Relaxed structures: VCoSi

Biaxial strain was applied to VCoSi in the (001) plane. Positive strain is tensile. Indices refer to the conventional cell of the ordered crystal (F-43m). The atoms and the rest of the lattice relaxed, so that the only stress is the imposed one.

VCoSi (F-43m), +1% biaxial strain in the (001) plane, relaxed in r2SCAN (our DFT code):
{"group": "I-4m2", "cell": {"a": 3.843, "c": 5.341}, "sites": [["Co", "2a", 0, 0, 0], ["Si", "2c", 0, 0.5, 0.25], ["V", "2d", 0, 0.5, 0.75]]}

VCoSi (F-43m), +1% biaxial strain in the (001) plane, relaxed in PBEsol (our DFT code):
{"group": "I-4m2", "cell": {"a": 3.83, "c": 5.321}, "sites": [["Co", "2a", 0, 0, 0], ["Si", "2c", 0, 0.5, 0.25], ["V", "2d", 0, 0.5, 0.75]]}

VCoSi (F-43m), +1% biaxial strain in the (001) plane, relaxed in LDA (GPAW):
{"group": "I-4m2", "cell": {"a": 3.803, "c": 5.283}, "sites": [["Co", "2a", 0, 0, 0], ["Si", "2d", 0, 0.5, 0.75], ["V", "2c", 0, 0.5, 0.25]]}

VCoSi (F-43m), +2% biaxial strain in the (001) plane, relaxed in r2SCAN (our DFT code):
{"group": "I-4m2", "cell": {"a": 3.881, "c": 5.304}, "sites": [["Co", "2a", 0, 0, 0], ["Si", "2d", 0, 0.5, 0.75], ["V", "2c", 0, 0.5, 0.25]]}

VCoSi (F-43m), +2% biaxial strain in the (001) plane, relaxed in PBEsol (our DFT code):
{"group": "I-4m2", "cell": {"a": 3.868, "c": 5.282}, "sites": [["Co", "2a", 0, 0, 0], ["Si", "2c", 0, 0.5, 0.25], ["V", "2d", 0, 0.5, 0.75]]}

VCoSi (F-43m), +2% biaxial strain in the (001) plane, relaxed in LDA (GPAW):
{"group": "I-4m2", "cell": {"a": 3.84, "c": 5.244}, "sites": [["Co", "2a", 0, 0, 0], ["Si", "2d", 0, 0.5, 0.75], ["V", "2c", 0, 0.5, 0.25]]}

VCoSi (F-43m), +3% biaxial strain in the (001) plane, relaxed in r2SCAN (our DFT code):
{"group": "I-4m2", "cell": {"a": 3.919, "c": 5.269}, "sites": [["Co", "2a", 0, 0, 0], ["Si", "2c", 0, 0.5, 0.25], ["V", "2d", 0, 0.5, 0.75]]}

VCoSi (F-43m), +3% biaxial strain in the (001) plane, relaxed in PBEsol (our DFT code):
{"group": "I-4m2", "cell": {"a": 3.906, "c": 5.246}, "sites": [["Co", "2a", 0, 0, 0], ["Si", "2d", 0, 0.5, 0.75], ["V", "2c", 0, 0.5, 0.25]]}

VCoSi (F-43m), +3% biaxial strain in the (001) plane, relaxed in LDA (GPAW):
{"group": "I-4m2", "cell": {"a": 3.878, "c": 5.207}, "sites": [["Co", "2a", 0, 0, 0], ["Si", "2c", 0, 0.5, 0.25], ["V", "2d", 0, 0.5, 0.75]]}

VCoSi (F-43m), +3% biaxial strain in the (001) plane, other dimensions held, relaxed in r2SCAN (our DFT code):
{"group": "I-4m2", "cell": {"a": 3.919, "c": 5.381}, "sites": [["Co", "2a", 0, 0, 0], ["Si", "2c", 0, 0.5, 0.25], ["V", "2d", 0, 0.5, 0.75]]}

VCoSi (F-43m), +3% biaxial strain in the (001) plane, other dimensions held, relaxed in PBEsol (our DFT code):
{"group": "I-4m2", "cell": {"a": 3.906, "c": 5.362}, "sites": [["Co", "2a", 0, 0, 0], ["Si", "2d", 0, 0.5, 0.75], ["V", "2c", 0, 0.5, 0.25]]}

VCoSi (F-43m), +3% biaxial strain in the (001) plane, other dimensions held, relaxed in LDA (GPAW):
{"group": "I-4m2", "cell": {"a": 3.878, "c": 5.324}, "sites": [["Co", "2a", 0, 0, 0], ["Si", "2c", 0, 0.5, 0.25], ["V", "2d", 0, 0.5, 0.75]]}
